Relaxed structures: HfSnO4

Films of HfSnO4 with (010) faces were cut to different thicknesses. Each has the bulk's composition, and bare surfaces. Indices refer to the conventional cell of the ordered crystal (P21/m). The in-plane lattice was held at the bulk's, and all atoms relaxed.

The (010) surface of HfSnO4 (P21/m), 3.5 Å film, relaxed in PBEsol (Quantum ESPRESSO):
12
Lattice="7.5291 0.0004 0 -1.0339 5.341 0 0 0 14.7268" pbc="T T F"
O 1.843 0.271 5.914
O 5.524 0.361 6.2
O 2.41 3.237 6.552
O 6.061 3.316 6.798
Hf 0.493 3.965 6.949
Sn 4.194 3.981 7.21
Sn 2.301 1.36 7.517
Hf 6.002 1.377 7.777
O 0.434 2.025 7.929
O 4.085 2.104 8.174
O 0.972 4.981 8.526
O 4.652 5.071 8.813

The (010) surface of HfSnO4 (P21/m), 5.2 Å film, relaxed in PBEsol (Quantum ESPRESSO):
18
Lattice="7.5291 0.0004 0 -1.0339 5.341 0 0 0 16.4536" pbc="T T F"
O 2.52 3.271 6.029
O 2.266 0.359 6.34
O 6.154 3.095 6.528
O 6.257 0.366 6.562
Hf 0.613 3.829 6.565
Sn 4.257 3.972 6.645
Sn 2.473 1.05 8.227
Hf 6.094 1.451 8.227
O 0.751 2.327 8.227
O 4.157 2.401 8.227
O 0.058 4.716 8.227
O 3.37 5.068 8.227
Sn 4.257 3.972 9.809
O 6.257 0.366 9.891
O 6.154 3.095 9.926
Hf 0.613 3.829 9.888
O 2.266 0.359 10.113
O 2.52 3.271 10.425

The (010) surface of HfSnO4 (P21/m), 6.9 Å film, relaxed in PBEsol (Quantum ESPRESSO):
24
Lattice="7.5291 0.0004 0 -1.0339 5.341 0 0 0 18.1804" pbc="T T F"
O 5.196 5.166 6.192
O 1.411 5.271 6.193
O 6.216 2.648 6.388
O 2.496 2.833 6.488
Hf 0.481 3.587 6.73
Sn 4.371 3.488 6.8
Hf 6.289 0.976 7.808
Sn 2.477 1.101 7.756
O 0.612 1.891 7.867
O 4.402 1.823 8.004
O -0.1 4.555 8.31
O 4.02 4.637 8.447
O 2.475 0.704 9.733
O 6.595 0.786 9.87
O 2.093 3.518 10.176
O 5.883 3.45 10.314
Sn 4.019 4.24 10.424
Hf 0.207 4.365 10.373
Sn 2.124 1.854 11.38
Hf 6.014 1.754 11.451
O 3.999 2.508 11.692
O 0.279 2.693 11.793
O 5.084 0.071 11.987
O 1.299 0.175 11.988
